Relaxed structures: Ta2AgAl5

In Ta2AgAl5, every Al atom was replaced by Cu, Ga or Pt. Each began in the structure of Ta2AgAl5, and the atoms and the lattice relaxed within its symmetry.

Ta2AgAl5 (P4/mmm), relaxed in BEEF-vdW (VASP):
{"group": "P4/mmm", "cell": {"a": 3.923, "c": 8.633}, "sites": [["Ag", "1b", 0, 0, 0.5], ["Al", "1c", 0.5, 0.5, 0], ["Al", "4i", 0, 0.5, 0.2526], ["Ta", "1a", 0, 0, 0], ["Ta", "1d", 0.5, 0.5, 0.5]]}

Ta2AgAl5 (P4/mmm), relaxed in HSE06 (our DFT code):
{"group": "P4/mmm", "cell": {"a": 3.892, "c": 8.63}, "sites": [["Ag", "1b", 0, 0, 0.5], ["Al", "1c", 0.5, 0.5, 0], ["Al", "4i", 0, 0.5, 0.2539], ["Ta", "1a", 0, 0, 0], ["Ta", "1d", 0.5, 0.5, 0.5]]}

Ta2AgCu5 (P4/mmm), unstable to distortion according to a learned potential, relaxed in PBEsol (our DFT code):
{"group": "P4/mmm", "cell": {"a": 4.242, "c": 5.982}, "sites": [["Ag", "1b", 0, 0, 0.5], ["Cu", "1c", 0.5, 0.5, 0], ["Cu", "4i", 0, 0.5, 0.2396], ["Ta", "1a", 0, 0, 0], ["Ta", "1d", 0.5, 0.5, 0.5]]}

Ta2AgCu5 (P4/mmm), unstable to distortion according to a learned potential, relaxed in BEEF-vdW (VASP):
{"group": "P4/mmm", "cell": {"a": 4.33, "c": 6.101}, "sites": [["Ag", "1b", 0, 0, 0.5], ["Cu", "1c", 0.5, 0.5, 0], ["Cu", "4i", 0, 0.5, 0.2396], ["Ta", "1a", 0, 0, 0], ["Ta", "1d", 0.5, 0.5, 0.5]]}

Ta2AgCu5 (P4/mmm), unstable to distortion according to a learned potential, relaxed in HSE06 (our DFT code):
{"group": "P4/mmm", "cell": {"a": 4.284, "c": 6.031}, "sites": [["Ag", "1b", 0, 0, 0.5], ["Cu", "1c", 0.5, 0.5, 0], ["Cu", "4i", 0, 0.5, 0.2402], ["Ta", "1a", 0, 0, 0], ["Ta", "1d", 0.5, 0.5, 0.5]]}

Ta2AgGa5 (P4/mmm), unstable to distortion according to a learned potential, relaxed in PBEsol (our DFT code):
{"group": "P4/mmm", "cell": {"a": 3.847, "c": 8.649}, "sites": [["Ag", "1b", 0, 0, 0.5], ["Ga", "1c", 0.5, 0.5, 0], ["Ga", "4i", 0, 0.5, 0.2577], ["Ta", "1a", 0, 0, 0], ["Ta", "1d", 0.5, 0.5, 0.5]]}

Ta2AgGa5 (P4/mmm), unstable to distortion according to a learned potential, relaxed in BEEF-vdW (VASP):
{"group": "P4/mmm", "cell": {"a": 3.917, "c": 8.78}, "sites": [["Ag", "1b", 0, 0, 0.5], ["Ga", "1c", 0.5, 0.5, 0], ["Ga", "4i", 0, 0.5, 0.2578], ["Ta", "1a", 0, 0, 0], ["Ta", "1d", 0.5, 0.5, 0.5]]}

Ta2AgGa5 (P4/mmm), unstable to distortion according to a learned potential, relaxed in HSE06 (our DFT code):
{"group": "P4/mmm", "cell": {"a": 3.876, "c": 8.704}, "sites": [["Ag", "1b", 0, 0, 0.5], ["Ga", "1c", 0.5, 0.5, 0], ["Ga", "4i", 0, 0.5, 0.2592], ["Ta", "1a", 0, 0, 0], ["Ta", "1d", 0.5, 0.5, 0.5]]}

Ta2AgPt5 (P4/mmm), relaxed in PBEsol (our DFT code):
{"group": "P4/mmm", "cell": {"a": 3.952, "c": 7.931}, "sites": [["Ag", "1b", 0, 0, 0.5], ["Pt", "1c", 0.5, 0.5, 0], ["Pt", "4i", 0, 0.5, 0.2507], ["Ta", "1a", 0, 0, 0], ["Ta", "1d", 0.5, 0.5, 0.5]]}

Ta2AgPt5 (P4/mmm), relaxed in BEEF-vdW (VASP):
{"group": "P4/mmm", "cell": {"a": 4.02, "c": 8.036}, "sites": [["Ag", "1b", 0, 0, 0.5], ["Pt", "1c", 0.5, 0.5, 0], ["Pt", "4i", 0, 0.5, 0.2509], ["Ta", "1a", 0, 0, 0], ["Ta", "1d", 0.5, 0.5, 0.5]]}

Ta2AgPt5 (P4/mmm), relaxed in HSE06 (our DFT code):
{"group": "P4/mmm", "cell": {"a": 3.967, "c": 7.938}, "sites": [["Ag", "1b", 0, 0, 0.5], ["Pt", "1c", 0.5, 0.5, 0], ["Pt", "4i", 0, 0.5, 0.251], ["Ta", "1a", 0, 0, 0], ["Ta", "1d", 0.5, 0.5, 0.5]]}

Ta2AgGa5 (P4/mmm), held on the lattice of Ta2AgAl5, relaxed in r2SCAN (our DFT code):
{"group": "P4/mmm", "cell": {"a": 3.89, "c": 8.591}, "sites": [["Ag", "1b", 0, 0, 0.5], ["Ga", "1c", 0.5, 0.5, 0], ["Ga", "4i", 0, 0.5, 0.2583], ["Ta", "1a", 0, 0, 0], ["Ta", "1d", 0.5, 0.5, 0.5]]}

Ta2AgGa5 (P4/mmm), held on the lattice of Ta2AgAl5, relaxed in PBEsol (our DFT code):
{"group": "P4/mmm", "cell": {"a": 3.882, "c": 8.563}, "sites": [["Ag", "1b", 0, 0, 0.5], ["Ga", "1c", 0.5, 0.5, 0], ["Ga", "4i", 0, 0.5, 0.2585], ["Ta", "1a", 0, 0, 0], ["Ta", "1d", 0.5, 0.5, 0.5]]}

Ta2AgGa5 (P4/mmm), held on the lattice of Ta2AgAl5, relaxed in BEEF-vdW (VASP):
{"group": "P4/mmm", "cell": {"a": 3.923, "c": 8.632}, "sites": [["Ag", "1b", 0, 0, 0.5], ["Ga", "1c", 0.5, 0.5, 0], ["Ga", "4i", 0, 0.5, 0.2576], ["Ta", "1a", 0, 0, 0], ["Ta", "1d", 0.5, 0.5, 0.5]]}

Ta2AgGa5 (P4/mmm), held on the lattice of Ta2AgAl5, relaxed in HSE06 (our DFT code):
{"group": "P4/mmm", "cell": {"a": 3.892, "c": 8.631}, "sites": [["Ag", "1b", 0, 0, 0.5], ["Ga", "1c", 0.5, 0.5, 0], ["Ga", "4i", 0, 0.5, 0.2593], ["Ta", "1a", 0, 0, 0], ["Ta", "1d", 0.5, 0.5, 0.5]]}
